Relaxed structures: ScGe2

Biaxial strain was applied to ScGe2 in the (001) plane. Positive strain is tensile. The atoms and the rest of the lattice relaxed, so that the only stress is the imposed one.

ScGe2 (Cmcm), relaxed in HISS:
{"group": "Cmcm", "cell": {"a": 3.854, "b": 14.971, "c": 3.773}, "sites": [["Ge", "4c", 0, 0.2527, 0.75], ["Ge", "4c", 0, 0.4442, 0.25], ["Sc", "4c", 0, 0.1027, 0.25]]}

ScGe2 (Cmcm), relaxed in HSE06:
{"group": "Cmcm", "cell": {"a": 3.877, "b": 14.887, "c": 3.797}, "sites": [["Ge", "4c", 0, 0.252, 0.25], ["Ge", "4c", 0, 0.4426, 0.75], ["Sc", "4c", 0, 0.1019, 0.75]]}

ScGe2 (Cmcm), -0.8% biaxial strain in the (001) plane, relaxed in r2SCAN:
{"group": "Cmcm", "cell": {"a": 3.829, "b": 14.961, "c": 3.806}, "sites": [["Ge", "4c", 0, 0.2513, 0.25], ["Ge", "4c", 0, 0.4439, 0.75], ["Sc", "4c", 0, 0.1027, 0.75]]}

ScGe2 (Cmcm), -0.8% biaxial strain in the (001) plane, relaxed in PBEsol:
{"group": "Cmcm", "cell": {"a": 3.822, "b": 14.522, "c": 3.796}, "sites": [["Ge", "4c", 0, 0.2501, 0.25], ["Ge", "4c", 0, 0.4404, 0.75], ["Sc", "4c", 0, 0.1006, 0.75]]}

ScGe2 (Cmcm), -0.8% biaxial strain in the (001) plane, relaxed in HISS:
{"group": "Cmcm", "cell": {"a": 3.822, "b": 14.859, "c": 3.79}, "sites": [["Ge", "4c", 0, 0.2523, 0.25], ["Ge", "4c", 0, 0.4438, 0.75], ["Sc", "4c", 0, 0.1024, 0.75]]}

ScGe2 (Cmcm), -0.8% biaxial strain in the (001) plane, relaxed in HSE06:
{"group": "Cmcm", "cell": {"a": 3.845, "b": 14.77, "c": 3.813}, "sites": [["Ge", "4c", 0, 0.2517, 0.25], ["Ge", "4c", 0, 0.4423, 0.75], ["Sc", "4c", 0, 0.1017, 0.75]]}

ScGe2 (Cmcm), -1.6% biaxial strain in the (001) plane, relaxed in r2SCAN:
{"group": "Cmcm", "cell": {"a": 3.799, "b": 14.84, "c": 3.824}, "sites": [["Ge", "4c", 0, 0.2509, 0.75], ["Ge", "4c", 0, 0.4435, 0.25], ["Sc", "4c", 0, 0.1024, 0.25]]}

ScGe2 (Cmcm), -1.6% biaxial strain in the (001) plane, relaxed in PBEsol:
{"group": "Cmcm", "cell": {"a": 3.792, "b": 14.405, "c": 3.815}, "sites": [["Ge", "4c", 0, 0.2499, 0.75], ["Ge", "4c", 0, 0.44, 0.25], ["Sc", "4c", 0, 0.1005, 0.25]]}

ScGe2 (Cmcm), -1.6% biaxial strain in the (001) plane, relaxed in HISS:
{"group": "Cmcm", "cell": {"a": 3.791, "b": 14.739, "c": 3.805}, "sites": [["Ge", "4c", 0, 0.2519, 0.25], ["Ge", "4c", 0, 0.4434, 0.75], ["Sc", "4c", 0, 0.1021, 0.75]]}

ScGe2 (Cmcm), -1.6% biaxial strain in the (001) plane, relaxed in HSE06:
{"group": "Cmcm", "cell": {"a": 3.814, "b": 14.651, "c": 3.827}, "sites": [["Ge", "4c", 0, 0.2513, 0.25], ["Ge", "4c", 0, 0.4419, 0.75], ["Sc", "4c", 0, 0.1014, 0.75]]}

ScGe2 (Cmcm), -2.4% biaxial strain in the (001) plane, relaxed in r2SCAN:
{"group": "Cmcm", "cell": {"a": 3.768, "b": 14.719, "c": 3.841}, "sites": [["Ge", "4c", 0, 0.2505, 0.25], ["Ge", "4c", 0, 0.4431, 0.75], ["Sc", "4c", 0, 0.1022, 0.75]]}

ScGe2 (Cmcm), -2.4% biaxial strain in the (001) plane, relaxed in PBEsol:
{"group": "Cmcm", "cell": {"a": 3.761, "b": 14.287, "c": 3.834}, "sites": [["Ge", "4c", 0, 0.2496, 0.25], ["Ge", "4c", 0, 0.4396, 0.75], ["Sc", "4c", 0, 0.1003, 0.75]]}

ScGe2 (Cmcm), -2.4% biaxial strain in the (001) plane, relaxed in HISS:
{"group": "Cmcm", "cell": {"a": 3.76, "b": 14.619, "c": 3.819}, "sites": [["Ge", "4c", 0, 0.2514, 0.75], ["Ge", "4c", 0, 0.443, 0.25], ["Sc", "4c", 0, 0.1019, 0.25]]}

ScGe2 (Cmcm), -2.4% biaxial strain in the (001) plane, relaxed in HSE06:
{"group": "Cmcm", "cell": {"a": 3.783, "b": 14.532, "c": 3.843}, "sites": [["Ge", "4c", 0, 0.251, 0.75], ["Ge", "4c", 0, 0.4416, 0.25], ["Sc", "4c", 0, 0.1012, 0.25]]}

ScGe2 (Cmcm), -2.4% biaxial strain in the (001) plane, other dimensions held, relaxed in r2SCAN:
{"group": "Cmcm", "cell": {"a": 3.768, "b": 14.719, "c": 3.789}, "sites": [["Ge", "4c", 0, 0.2507, 0.25], ["Ge", "4c", 0, 0.4431, 0.75], ["Sc", "4c", 0, 0.1022, 0.75]]}

ScGe2 (Cmcm), -2.4% biaxial strain in the (001) plane, other dimensions held, relaxed in PBEsol:
{"group": "Cmcm", "cell": {"a": 3.761, "b": 14.287, "c": 3.779}, "sites": [["Ge", "4c", 0, 0.2498, 0.25], ["Ge", "4c", 0, 0.4397, 0.75], ["Sc", "4c", 0, 0.1003, 0.75]]}

ScGe2 (Cmcm), -2.4% biaxial strain in the (001) plane, other dimensions held, relaxed in HISS:
{"group": "Cmcm", "cell": {"a": 3.76, "b": 14.619, "c": 3.773}, "sites": [["Ge", "4c", 0, 0.2516, 0.75], ["Ge", "4c", 0, 0.443, 0.25], ["Sc", "4c", 0, 0.1019, 0.25]]}

ScGe2 (Cmcm), -2.4% biaxial strain in the (001) plane, other dimensions held, relaxed in HSE06:
{"group": "Cmcm", "cell": {"a": 3.783, "b": 14.532, "c": 3.797}, "sites": [["Ge", "4c", 0, 0.2511, 0.75], ["Ge", "4c", 0, 0.4415, 0.25], ["Sc", "4c", 0, 0.1012, 0.25]]}
